Relaxed structures: ZnO

Films of ZnO with (110) faces were cut to different thicknesses. Each has the bulk's composition, and bare surfaces. The in-plane lattice was held at the bulk's, and all atoms relaxed.

The (110) surface of ZnO (Fm-3m), 4.5 Å film, relaxed in PBEsol (GPAW):
6
Lattice="3.016 0 0 0 4.2652 0 0 0 16.0181" pbc="T T F"
O 1.508 0 6.569
Zn 1.508 2.133 6.582
Zn 0 0 8.009
O 0 2.133 8.009
O 1.508 0 9.449
Zn 1.508 2.133 9.436

The (110) surface of ZnO (Fm-3m), 7.5 Å film, relaxed in PBEsol (GPAW):
10
Lattice="3.016 0 0 0 4.2652 0 0 0 19.0362" pbc="T T F"
O 1.508 0 6.563
Zn 1.508 2.133 6.613
Zn 0 0 7.932
O 0 2.133 7.988
O 1.508 0 9.518
Zn 1.508 2.133 9.518
O 0 2.133 11.048
Zn 0 0 11.104
Zn 1.508 2.133 12.423
O 1.508 0 12.474
